Relaxed structures: InN

Biaxial strain was applied to InN in the (110) plane. Positive strain is tensile. The atoms and the rest of the lattice relaxed, so that the only stress is the imposed one.

InN (Fm-3m), relaxed in SOGGA (VASP):
{"group": "Fm-3m", "cell": {"a": 4.637}, "sites": [["In", "4a", 0, 0, 0], ["N", "4b", 0, 0, 0.5]]}

InN (Fm-3m), -0.8% biaxial strain in the (110) plane, relaxed in HSE06 (our DFT code):
{"group": "Immm", "cell": {"a": 3.254, "b": 3.296, "c": 4.601}, "sites": [["In", "2a", 0, 0, 0], ["N", "2c", 0, 0, 0.5]]}

InN (Fm-3m), -0.8% biaxial strain in the (110) plane, relaxed in PBEsol (our DFT code):
{"group": "Immm", "cell": {"a": 3.26, "b": 3.304, "c": 4.611}, "sites": [["In", "2a", 0, 0, 0], ["N", "2c", 0, 0, 0.5]]}

InN (Fm-3m), -0.8% biaxial strain in the (110) plane, relaxed in r2SCAN (our DFT code):
{"group": "Immm", "cell": {"a": 3.265, "b": 3.308, "c": 4.618}, "sites": [["In", "2a", 0, 0, 0], ["N", "2c", 0, 0, 0.5]]}

InN (Fm-3m), -0.8% biaxial strain in the (110) plane, relaxed in SOGGA (VASP):
{"group": "Immm", "cell": {"a": 3.253, "b": 3.296, "c": 4.6}, "sites": [["In", "2a", 0, 0, 0], ["N", "2c", 0, 0, 0.5]]}

InN (Fm-3m), -0.8% biaxial strain in the (110) plane, relaxed in LDA (GPAW):
{"group": "Immm", "cell": {"a": 3.225, "b": 3.268, "c": 4.561}, "sites": [["In", "2a", 0, 0, 0], ["N", "2c", 0, 0, 0.5]]}

InN (Fm-3m), -0.8% biaxial strain in the (110) plane, relaxed in rSCAN (VASP):
{"group": "Immm", "cell": {"a": 3.266, "b": 3.309, "c": 4.618}, "sites": [["In", "2a", 0, 0, 0], ["N", "2c", 0, 0, 0.5]]}

InN (Fm-3m), -0.8% biaxial strain in the (110) plane, relaxed in optB88-vdW (CP2K):
{"group": "Immm", "cell": {"a": 3.322, "b": 3.365, "c": 4.698}, "sites": [["In", "2a", 0, 0, 0], ["N", "2c", 0, 0, 0.5]]}

InN (Fm-3m), -1.6% biaxial strain in the (110) plane, relaxed in HSE06 (our DFT code):
{"group": "Immm", "cell": {"a": 3.227, "b": 3.314, "c": 4.564}, "sites": [["In", "2a", 0, 0, 0], ["N", "2c", 0, 0, 0.5]]}

InN (Fm-3m), -1.6% biaxial strain in the (110) plane, relaxed in PBEsol (our DFT code):
{"group": "Immm", "cell": {"a": 3.234, "b": 3.322, "c": 4.573}, "sites": [["In", "2a", 0, 0, 0], ["N", "2c", 0, 0, 0.5]]}

InN (Fm-3m), -1.6% biaxial strain in the (110) plane, relaxed in r2SCAN (our DFT code):
{"group": "Immm", "cell": {"a": 3.239, "b": 3.326, "c": 4.581}, "sites": [["In", "2a", 0, 0, 0], ["N", "2c", 0, 0, 0.5]]}

InN (Fm-3m), -1.6% biaxial strain in the (110) plane, relaxed in SOGGA (VASP):
{"group": "Immm", "cell": {"a": 3.226, "b": 3.315, "c": 4.563}, "sites": [["In", "2a", 0, 0, 0], ["N", "2c", 0, 0, 0.5]]}

InN (Fm-3m), -1.6% biaxial strain in the (110) plane, relaxed in LDA (GPAW):
{"group": "Immm", "cell": {"a": 3.199, "b": 3.287, "c": 4.524}, "sites": [["In", "2a", 0, 0, 0], ["N", "2c", 0, 0, 0.5]]}

InN (Fm-3m), -1.6% biaxial strain in the (110) plane, relaxed in rSCAN (VASP):
{"group": "Immm", "cell": {"a": 3.239, "b": 3.327, "c": 4.581}, "sites": [["In", "2a", 0, 0, 0], ["N", "2c", 0, 0, 0.5]]}

InN (Fm-3m), -1.6% biaxial strain in the (110) plane, relaxed in optB88-vdW (CP2K):
{"group": "Immm", "cell": {"a": 3.295, "b": 3.383, "c": 4.661}, "sites": [["In", "2a", 0, 0, 0], ["N", "2c", 0, 0, 0.5]]}

InN (Fm-3m), -2.4% biaxial strain in the (110) plane, relaxed in HSE06 (our DFT code):
{"group": "Immm", "cell": {"a": 3.201, "b": 3.333, "c": 4.527}, "sites": [["In", "2a", 0, 0, 0], ["N", "2c", 0, 0, 0.5]]}

InN (Fm-3m), -2.4% biaxial strain in the (110) plane, relaxed in PBEsol (our DFT code):
{"group": "Immm", "cell": {"a": 3.208, "b": 3.341, "c": 4.536}, "sites": [["In", "2a", 0, 0, 0], ["N", "2c", 0, 0, 0.5]]}

InN (Fm-3m), -2.4% biaxial strain in the (110) plane, relaxed in r2SCAN (our DFT code):
{"group": "Immm", "cell": {"a": 3.213, "b": 3.345, "c": 4.543}, "sites": [["In", "2a", 0, 0, 0], ["N", "2c", 0, 0, 0.5]]}

InN (Fm-3m), -2.4% biaxial strain in the (110) plane, relaxed in SOGGA (VASP):
{"group": "Immm", "cell": {"a": 3.2, "b": 3.334, "c": 4.526}, "sites": [["In", "2a", 0, 0, 0], ["N", "2c", 0, 0, 0.5]]}

InN (Fm-3m), -2.4% biaxial strain in the (110) plane, relaxed in LDA (GPAW):
{"group": "Immm", "cell": {"a": 3.173, "b": 3.307, "c": 4.487}, "sites": [["In", "2a", 0, 0, 0], ["N", "2c", 0, 0, 0.5]]}

InN (Fm-3m), -2.4% biaxial strain in the (110) plane, relaxed in rSCAN (VASP):
{"group": "Immm", "cell": {"a": 3.213, "b": 3.345, "c": 4.544}, "sites": [["In", "2a", 0, 0, 0], ["N", "2c", 0, 0, 0.5]]}

InN (Fm-3m), -2.4% biaxial strain in the (110) plane, relaxed in optB88-vdW (CP2K):
{"group": "Immm", "cell": {"a": 3.269, "b": 3.402, "c": 4.623}, "sites": [["In", "2a", 0, 0, 0], ["N", "2c", 0, 0, 0.5]]}

InN (Fm-3m), -2.4% biaxial strain in the (110) plane, other dimensions held, relaxed in HSE06 (our DFT code):
{"group": "Immm", "cell": {"a": 3.201, "b": 3.28, "c": 4.527}, "sites": [["In", "2a", 0, 0, 0], ["N", "2c", 0, 0, 0.5]]}

InN (Fm-3m), -2.4% biaxial strain in the (110) plane, other dimensions held, relaxed in PBEsol (our DFT code):
{"group": "Immm", "cell": {"a": 3.208, "b": 3.286, "c": 4.536}, "sites": [["In", "2a", 0, 0, 0], ["N", "2c", 0, 0, 0.5]]}

InN (Fm-3m), -2.4% biaxial strain in the (110) plane, other dimensions held, relaxed in r2SCAN (our DFT code):
{"group": "Immm", "cell": {"a": 3.213, "b": 3.292, "c": 4.543}, "sites": [["In", "2a", 0, 0, 0], ["N", "2c", 0, 0, 0.5]]}

InN (Fm-3m), -2.4% biaxial strain in the (110) plane, other dimensions held, relaxed in SOGGA (VASP):
{"group": "Immm", "cell": {"a": 3.2, "b": 3.279, "c": 4.526}, "sites": [["In", "2a", 0, 0, 0], ["N", "2c", 0, 0, 0.5]]}

InN (Fm-3m), -2.4% biaxial strain in the (110) plane, other dimensions held, relaxed in LDA (GPAW):
{"group": "Immm", "cell": {"a": 3.173, "b": 3.251, "c": 4.487}, "sites": [["In", "2a", 0, 0, 0], ["N", "2c", 0, 0, 0.5]]}

InN (Fm-3m), -2.4% biaxial strain in the (110) plane, other dimensions held, relaxed in rSCAN (VASP):
{"group": "Immm", "cell": {"a": 3.213, "b": 3.292, "c": 4.544}, "sites": [["In", "2a", 0, 0, 0], ["N", "2c", 0, 0, 0.5]]}

InN (Fm-3m), -2.4% biaxial strain in the (110) plane, other dimensions held, relaxed in optB88-vdW (CP2K):
{"group": "Immm", "cell": {"a": 3.269, "b": 3.349, "c": 4.623}, "sites": [["In", "2a", 0, 0, 0], ["N", "2c", 0, 0, 0.5]]}
